Relaxed structures: VMn2Al

In VMn2Al, every V atom was replaced by Nb or W. Each began in the structure of VMn2Al, and the atoms and the lattice relaxed within its symmetry.

VMn2Al (Fm-3m), spin-polarized, relaxed in PBE (VASP) (doubtful):
{"group": "Fm-3m", "cell": {"a": 5.811}, "sites": [["Al", "4a", 0, 0, 0], ["Mn", "8c", 0.25, 0.25, 0.25], ["V", "4b", 0, 0, 0.5]]}

VMn2Al (Fm-3m), spin-polarized, relaxed in PW91 (GPAW) (doubtful):
{"group": "Fm-3m", "cell": {"a": 5.819}, "sites": [["Al", "4a", 0, 0, 0], ["Mn", "8c", 0.25, 0.25, 0.25], ["V", "4b", 0, 0, 0.5]]}

NbMn2Al (Fm-3m), spin-polarized, relaxed in PW91 (GPAW):
{"group": "Fm-3m", "cell": {"a": 5.997}, "sites": [["Al", "4a", 0, 0, 0], ["Mn", "8c", 0.25, 0.25, 0.25], ["Nb", "4b", 0, 0, 0.5]]}

WMn2Al (Fm-3m), spin-polarized, relaxed in PBE (VASP):
{"group": "Fm-3m", "cell": {"a": 5.894}, "sites": [["Al", "4a", 0, 0, 0], ["Mn", "8c", 0.25, 0.25, 0.25], ["W", "4b", 0, 0, 0.5]]}

WMn2Al (Fm-3m), spin-polarized, relaxed in PW91 (GPAW):
{"group": "Fm-3m", "cell": {"a": 5.899}, "sites": [["Al", "4a", 0, 0, 0], ["Mn", "8c", 0.25, 0.25, 0.25], ["W", "4b", 0, 0, 0.5]]}

NbMn2Al (Fm-3m), held on the lattice of VMn2Al, spin-polarized, relaxed in PBE (VASP):
{"group": "Fm-3m", "cell": {"a": 5.811}, "sites": [["Al", "4a", 0, 0, 0], ["Mn", "8c", 0.25, 0.25, 0.25], ["Nb", "4b", 0, 0, 0.5]]}

NbMn2Al (Fm-3m), held on the lattice of VMn2Al, spin-polarized, relaxed in PW91 (GPAW):
{"group": "Fm-3m", "cell": {"a": 5.82}, "sites": [["Al", "4a", 0, 0, 0], ["Mn", "8c", 0.25, 0.25, 0.25], ["Nb", "4b", 0, 0, 0.5]]}
